TiNbPt10 (C2/m)

This crystal was derived from TiPt5 (Cmmm) by replacing 50% of the Ti by Zr in an ordered pattern, then replacing Zr by Nb.

Method
Structure relaxed by r2SCAN in the program VASP. Relaxed separately: PBEsol (Quantum ESPRESSO) and the machine-learned potential SevenNet-l3i5.

Computing times, on virtual CPUs of a shared Intel Xeon server
Method | k-points | One run
r2SCAN (VASP) | 6×6×6 | not given
PBEsol (Quantum ESPRESSO) | 6×6×6 | 5.1 min on 16 CPUs
SevenNet-l3i5 | n/a | 1.4 s on 1 CPU
One run is the wall time to compute the 12-atom cell from scratch, at fixed geometry with those k-points, plus any analysis of its bands, orbitals and charges, which differs between methods.

The density of states is a broadened average over interpolated bands, and can be 20% or more from the value at the Fermi level itself. The k-mesh alone can make changes of about 3% in the density of states, so its trend here is hardly resolved.

Properties
Property | r2SCAN | PBEsol | SevenNet-l3i5
Formation energy (eV/atom) | −0.594 | −0.565 | −0.594
Volume per atom (Å³) | 15.40 | 15.06 | 15.74
Bulk modulus (GPa) | n/a | n/a | 231
Density of states within 0.4 eV of E_F (states/eV per atom) | 0.77 | 0.80 | n/a

It has no band gap in r2SCAN, and the states at the Fermi level are mainly Pt d.

Stability
At 0 K, SevenNet-l3i5 finds no imaginary vibration at the zone centre.

Structure
The crystal is monoclinic (C2/m). Its primitive cell in POSCAR format:
TiNbPt10
1.0
3.9135 0.0005 3.9973
-3.9135 -0.0005 3.9973
1.956 -5.9057 0
Nb Ti Pt
1 1 10
Direct
0 0 0
0.5 0.5 0
0.5 0 0
0 0.5 0
0.1725 0.8275 0.3173
0.6689 0.3311 0.3175
0.3311 0.6689 0.6825
0.8275 0.1725 0.6827
0.3323 0.1676 0.6706
0.8324 0.6677 0.6706
0.6677 0.8324 0.3294
0.1676 0.3323 0.3294